Crystal record: ScCo6Ge4Si2 (P6/mmm)

The starting structure is a calculated one, made by putting other elements into a structure from the Materials Project or the Crystallography Open Database and relaxing it with the learned potential PET-OMat.

We optimised the atoms and lattice with plane-wave r2SCAN in our DFT code, keeping the symmetry. We then ran the hybrid HSE06 (our DFT code) on the result. For comparison we relaxed it with PBEsol (our DFT code).

Computing times, on virtual CPUs of a shared AMD EPYC server
Method | k-points | One run
r2SCAN (our DFT code) | 8×8×4 | 57 s on 1 CPU
r2SCAN (VASP) | 8×8×4 | not given
PBEsol (our DFT code) | 8×8×4 | 32 s on 1 CPU
r2SCAN (our DFT code, second run) | 8×8×4 | 42 s on 1 CPU
HSE06 (our DFT code) | 8×8×4 | 51 s on 8 CPUs
One run is the wall time to compute the 13-atom cell from scratch, at fixed geometry with those k-points, plus any analysis of its bands, orbitals and charges, which differs between methods.

The properties listed below are for a state with no moment on Co. HSE06 tends to make a metal's bands too wide and its moments too large, so a GGA is often nearer to measurement. The density of states is a broadened average over interpolated bands, and can be 20% or more from the value at the Fermi level itself.

{"space_group": "P6/mmm (No. 191)", "abc_angstrom": [4.957, 4.957, 7.594], "angles": [90, 90, 120], "sites": [["Si", "2d", 0.3333, 0.6667, 0.5], ["Sc", "1a", 0, 0, 0], ["Co", "6i", 0, 0.5, 0.2574], ["Ge", "2c", 0.3333, 0.6667, 0], ["Ge", "2e", 0, 0, 0.3426]]}

Property | Method and value
Formation energy (eV/atom) | r2SCAN gives −0.318, PBEsol gives −0.531
Volume per atom (Å³) | r2SCAN gives 12.43, PBEsol gives 12.31
Bulk modulus (GPa) | PBEsol gives 194
Density of states within 0.4 eV of E_F (states/eV per atom) | r2SCAN gives 0.52, HSE06 gives 0.25, PBEsol gives 0.65
Shear modulus (GPa) | PBEsol gives 120
Debye temperature from elasticity (K) | PBEsol gives 563

It has no band gap in r2SCAN, and the states at the Fermi level are mainly Co d. It has none in HSE06 either.

At 0 K, PBEsol finds it unstable, with imaginary vibration at the zone centre (down to 121i cm⁻¹).